GeHf2O6 (C2)

GeHf2O6 was modelled from GeSi2O6 (C2; itself made from SiO2 by substitution) by replacing Si by Hf.

The geometry is from PBE (our DFT code, 420 eV cutoff) under symmetry constraints. Single-point runs followed with the hybrid HSE06 (VASP). Values from the machine-learned potential MACE-MPA-0+D3(BJ) follow a separate relaxation.

Computing times, on virtual CPUs of a shared Intel Xeon (Granite Rapids) server
Method | k-points | One run
PBE (our DFT code) | 6×6×4 | 2.3 min on 1 CPU
HSE06 (VASP) | 3×3×3 | not given
MACE-MPA-0+D3(BJ) | n/a | under 1 s on 1 CPU
One run is the wall time to compute the 9-atom cell from scratch, at fixed geometry with those k-points, plus any analysis of its bands, orbitals and charges, which differs between methods.

Property | PBE | HSE06 | MACE-MPA-0+D3(BJ)
Band gap (eV) | 4.32 | 5.95 | n/a
Formation energy (eV/atom) | −2.678 | n/a | −2.878
Volume per atom (Å³) | 21.24 | n/a | 19.31
Bulk modulus (GPa) | 9 | n/a | 15
Harmonic-mean electron mass (m_e) | 0.629 | n/a | n/a
Shear modulus (GPa) | 12 | n/a | 10
Debye temperature from elasticity (K) | 191 | n/a | 174
Highest TO phonon at Γ (cm⁻¹) | 930 | n/a | 860

In PBE the gap is indirect; the valence edge is mainly O p. Local-orbital vdW-DF-cx in the program SIESTA has no result, as its relaxation didn't settle in 14 steps. r2SCAN in our DFT code has no result, as its relaxation didn't settle in 14 steps.

At 0 K, PBE finds no imaginary vibration at the zone centre.

Monoclinic, C2 (No. 5), with a = 9.894 Å, b = 6.039 Å, c = 6.404 Å, β = 92.1°
O 4c (0.130, 0.677, 0.107), 4c (0.065, 0.341, 0.802), 4c (0.296, 0.483, 0.498)
Hf 4c (0.233, 0.245, 0.675)
Ge 2a (0, 0.508, 0)

Hf has 4 O at 1.95 to 1.96 Å; Ge has 4 O at 1.76 Å.